Sc6InGa2N9 (P-31m)

This crystal was derived from Sc2GaN3 (P-3m1; itself made from ScN by substitution) by replacing 33.3% of the Ga by In in an ordered pattern.

How was it computed?
We optimised the atoms and lattice with plane-wave PBE in VASP, keeping the symmetry. For comparison we relaxed it with the machine-learned potential PET-OMat-S+D3(BJ).

Computing times, on virtual CPUs of a shared server
Method | k-points | One run
PBE (VASP) | 4×4×3 | 3.5 min on 2 CPUs
PET-OMat-S+D3(BJ) | n/a | under 1 s on 1 CPU
One run is the wall time to compute the 18-atom cell from scratch, at fixed geometry with those k-points, plus any analysis of its bands, orbitals and charges, which differs between methods.

Where are the atoms?
The crystal is trigonal (P-31m). Its primitive cell in POSCAR format:
Sc6InGa2N9
1.0
4.7936 2.7676 0
0 -5.5352 0
0 0 -7.682
N Sc In Ga
9 6 1 2
Direct
0 0.6543 0.1638
0.3457 0.3457 0.1638
0.6543 0 0.1638
0 0 0.5
0.3333 0.6667 0.5
0.6667 0.3333 0.5
0.3457 0 0.8362
0.6543 0.6543 0.8362
0 0.3457 0.8362
0.3343 0 0.3295
0.6657 0.6657 0.3295
0 0.3343 0.3295
0 0.6657 0.6705
0.3343 0.3343 0.6705
0.6657 0 0.6705
0 0 0
0.3333 0.6667 0
0.6667 0.3333 0

What does the calculation predict?
Property | PBE | PET-OMat-S+D3(BJ)
Band gap (eV) | 0.93 | n/a
Formation energy (eV/atom) | −1.203 | −1.417
Volume per atom (Å³) | 11.32 | 11.04
Bulk modulus (GPa) | n/a | 203

In PBE the gap is indirect; the valence edge is mainly N p; the conduction edge is mainly Sc d. PBEsol in the program GPAW has no result, as it didn't converge within the allowed steps.

What is known of its stability?
At 0 K, PET-OMat-S+D3(BJ) finds no imaginary vibration in a supercell of 72 atoms. Its PBE energy of mixing from Sc2GaN3 and Sc2InN3 in the P-3m1 structure is +11 meV/atom.